Relaxed structures: Ge3Si3N8

In Ge3Si3N8, one Ge atom in 6 (6-fold site) was replaced by Ga or In. All runs used one cell of 28 atoms, in which the atoms and the lattice relaxed.

Ga substituting for Ge (6-fold site) in Ge3Si3N8 (Imm2), 1 in 6, spin-polarized, relaxed in PBE:
28
Lattice="0 5.7055 0 5.6896 0 0.0064 -0.009 0 -8.0757" pbc="T T T"
N 1.321 0 -7.082
N 4.346 0 -7.063
Si 5.674 1.433 -7.059
N 4.419 2.853 -7.072
Si 5.674 4.272 -7.059
N 1.271 2.853 -7.029
Si 2.822 0 -6.024
N 0.023 1.483 -5.19
N 0.023 4.222 -5.19
Ge 1.417 2.853 -5.045
Ga 4.256 2.853 -5.038
N 2.808 1.43 -4.942
N 2.808 4.276 -4.942
Ge 0.01 0 -4.063
N 1.567 0 -2.978
N 4.124 0 -2.989
Si 2.85 1.427 -3.025
N 1.511 2.853 -3.027
N 4.161 2.853 -2.972
Si 2.85 4.278 -3.025
Si 5.681 2.853 -1.984
N 2.841 1.344 -1.138
N 2.841 4.362 -1.138
Ge 1.421 0 -1.006
Ge 4.267 0 -1.005
N 0.003 1.394 -0.916
N 0.003 4.311 -0.916
Ge 2.85 2.853 -0.023
